Crystal record: Ta2WCrP4 (P3m1)

Ta2WCrP4 was modelled from Ta2WMoP4 (P3m1; itself made from MoP by substitution) by replacing Mo by Cr.

Method
PBEsol: plane-wave DFT (VASP), gave the structure
SevenNet-l3i5: machine-learned potential, relaxed for itself

Computing times, on virtual CPUs of a shared server
Method | k-points | One run
PBEsol (VASP) | 14×14×3 | 3.3 min on 2 CPUs
r2SCAN (VASP) | 14×14×3 | 9.7 min on 2 CPUs
SevenNet-l3i5 | n/a | under 1 s on 1 CPU
One run is the wall time to compute the 8-atom cell from scratch, at fixed geometry with those k-points, plus any analysis of its bands, orbitals and charges, which differs between methods.

The density of states is a broadened average over interpolated bands, and can be 20% or more from the value at the Fermi level itself. The properties listed below are for a state with no moment on Cr. The formation energy's elemental references include orthorhombic P.

Structure
The crystal is trigonal (P3m1). Its primitive cell in JSON:
{"lattice_angstrom": [[3.2196, 0.0, 0.0], [-1.6098, 2.7882, 0.0], [0.0, 0.0, 12.748]], "species": ["P", "P", "P", "P", "Cr", "Ta", "Ta", "W"], "fractional": [[0.3333, 0.6667, 0.1212], [0.3333, 0.6667, 0.3858], [0.3333, 0.6667, 0.6368], [0.3333, 0.6667, 0.8561], [0.0, 0.0, 0.7462], [0.0, 0.0, 0.9893], [0.0, 0.0, 0.2534], [0.0, 0.0, 0.5111]]}

Properties
Property | Method and value
Formation energy (eV/atom) | PBEsol gives −0.752, SevenNet-l3i5 gives −0.705
Volume per atom (Å³) | PBEsol gives 14.30, SevenNet-l3i5 gives 14.90
Bulk modulus (GPa) | SevenNet-l3i5 gives 188
Density of states at E_F (states/eV per atom) | PBEsol gives 0.51

It has no band gap in PBEsol, and the states at the Fermi level are mainly Cr d and Ta d.

Stability
At 0 K, SevenNet-l3i5 finds it unstable, with imaginary vibration in a supercell of 32 atoms (down to 78i cm⁻¹).